Trigonal Mg2CdCo3O6 from first principles

This crystal was derived from Mg2CdZn3O6 (P3m1; itself made from MgZn2O3 by substitution) by replacing Zn by Co.

How was it computed?
The geometry is from PBE (VASP, 520 eV cutoff) under symmetry constraints. Values from the machine-learned potential PET-OMat-S follow a separate relaxation.

Computing times, on virtual CPUs of a shared server
Method | k-points | One run
PBE (VASP) | 12×12×2 | 3.5 min on 6 CPUs
PET-OMat-S | n/a | under 1 s on 1 CPU
One run is the wall time to compute the 12-atom cell from scratch, at fixed geometry with those k-points, plus any analysis of its bands, orbitals and charges, which differs between methods.

The density of states is a broadened average over interpolated bands, and can be 20% or more from the value at the Fermi level itself. PBE often misses the gap of magnetic compounds like this one. The spins were started parallel, and another order may lie lower.

Where are the atoms?
Trigonal, P3m1 (No. 156), with a = 3.042 Å, c = 15.259 Å
O 1c (2/3, 1/3, 0.9148), 1a (0, 0, 0.5919), 1b (1/3, 2/3, 0.7533), 1c (2/3, 1/3, 0.4378), 1a (0, 0, 0.0696), 1b (1/3, 2/3, 0.2319)
Mg 1b (1/3, 2/3, 0.9929), 1b (1/3, 2/3, 0.5136)
Co 1c (2/3, 1/3, 0.6738), 1a (0, 0, 0.8327), 1c (2/3, 1/3, 0.1526)
Cd 1a (0, 0, 0.3349)

What does the calculation predict?
Property | PBE | PET-OMat-S
Formation energy (eV/atom) | −1.329 | n/a
Spin moment per atom (μB) | 0.75 | n/a
Volume per atom (Å³) | 10.19 | 10.39
Bulk modulus (GPa) | n/a | 149
Density of states within 0.4 eV of E_F (states/eV per atom) | 0.68 | n/a

It has no band gap in PBE, and the states at the Fermi level are mainly Co d.

What is known of its stability?
At 0 K, PET-OMat-S finds no imaginary vibration in a supercell of 48 atoms.